Crystal record: TiNb2Al9 (Fmmm)

TiNb2Al9 was built from TiAl3 (I4/mmm) by replacing 66.7% of the Ti by Nb in an ordered pattern.

The geometry is from r2SCAN (500 eV cutoff) under symmetry constraints. Values from the hybrid HSE06 and PBEsol follow a separate relaxation.

Computing times, on virtual CPUs of a shared AMD EPYC server
Method | k-points | One run
r2SCAN | 7×7×7 | 70 s on 1 CPU
PBEsol | 7×7×7 | 42 s on 1 CPU
HSE06 | 7×7×7 | 36 s on 8 CPUs
One run is the wall time to compute the 12-atom cell from scratch, at fixed geometry with those k-points, plus any analysis of its bands, orbitals and charges, which differs between methods.

HSE06 tends to make a metal's bands too wide and its moments too large, so a GGA is often nearer to measurement. The density of states is a broadened average over interpolated bands, and can be 20% or more from the value at the Fermi level itself.

The crystal is orthorhombic (Fmmm). Its primitive cell in fractional coordinates:
a, b, c = 5.075, 5.075, 8.562 Å; α, β, γ = 99.72°, 80.28°, 64.51°
Al 0.8348 0.1652 0.3304
Al 0.1652 0.8348 0.6696
Al 0.5 0.5 0
Al 0.9169 0.5831 0.1661
Al 0.25 0.25 0.5
Al 0.5831 0.9169 0.8339
Al 0.4169 0.0831 0.1661
Al 0.75 0.75 0.5
Al 0.0831 0.4169 0.8339
Ti 0 0 0
Nb 0.3329 0.6671 0.3343
Nb 0.6671 0.3329 0.6657

Property | Method and value
Formation energy (eV/atom) | r2SCAN gives −0.468, HSE06 gives −0.489, PBEsol gives −0.423
Volume per atom (Å³) | r2SCAN gives 15.74, HSE06 gives 15.72, PBEsol gives 15.64
Bulk modulus (GPa) | HSE06 gives 129, PBEsol gives 126
Density of states within 0.4 eV of E_F (states/eV per atom) | r2SCAN gives 0.27, HSE06 gives 0.23, PBEsol gives 0.28
Shear modulus (GPa) | HSE06 gives 109, PBEsol gives 104
Debye temperature from elasticity (K) | HSE06 gives 667, PBEsol gives 651

It has no band gap in r2SCAN, and the states at the Fermi level are mainly Nb d, Ti d and Al p. It has none in HSE06 either.

At 0 K, r2SCAN finds no imaginary vibration at the zone centre.